Computed properties of Pd4Zn3Ag2 (Immm)

This crystal was built from Pd4Ag5 (I4/mmm) by replacing 60% of the Ag by Cd in an ordered pattern, then replacing Cd by Zn.

r2SCAN: meta-GGA DFT (VASP), gave the structure
PBEsol: plane-wave DFT (VASP), relaxed for itself
PET-MAD-S 1.6: machine-learned potential, relaxed for itself

Computing times, on virtual CPUs of a shared AMD EPYC server
Method | k-points | One run
r2SCAN (VASP) | 9×9×9 | 9.8 min on 16 CPUs
PBEsol (VASP) | 9×9×9 | 3.1 min on 8 CPUs
PET-MAD-S 1.6 | n/a | under 1 s on 1 CPU
One run is the wall time to compute the 9-atom cell from scratch, at fixed geometry with those k-points, plus any analysis of its bands, orbitals and charges, which differs between methods.

The cell's proportions changed by 65% as it relaxed. The density of states is a broadened average over interpolated bands, and can be 20% or more from the value at the Fermi level itself.

Method | Formation energy (eV/atom) | Volume per atom (Å³) | Bulk modulus (GPa) | Density of states at E_F (states/eV per atom)
r2SCAN | −0.341 | 14.90 | n/a | 0.27
PBEsol | −0.328 | 14.51 | n/a | 0.29
PET-MAD-S 1.6 | −0.349 | 14.85 | 118 | n/a

It has no band gap in r2SCAN.

At 0 K, PET-MAD-S 1.6 finds no imaginary vibration in a supercell of 72 atoms.

data_Pd4Zn3Ag2
_symmetry_space_group_name_H-M 'Immm'
_symmetry_Int_Tables_number 71
_cell_length_a 2.931
_cell_length_b 8.684
_cell_length_c 10.537
_cell_angle_alpha 90
_cell_angle_beta 90
_cell_angle_gamma 90
loop_
_atom_site_label
_atom_site_fract_x
_atom_site_fract_y
_atom_site_fract_z
Pd1 0 0.3303 0.3482
Zn1 0 0 0
Zn2 0 0.3286 0
Ag1 0 0 0.3349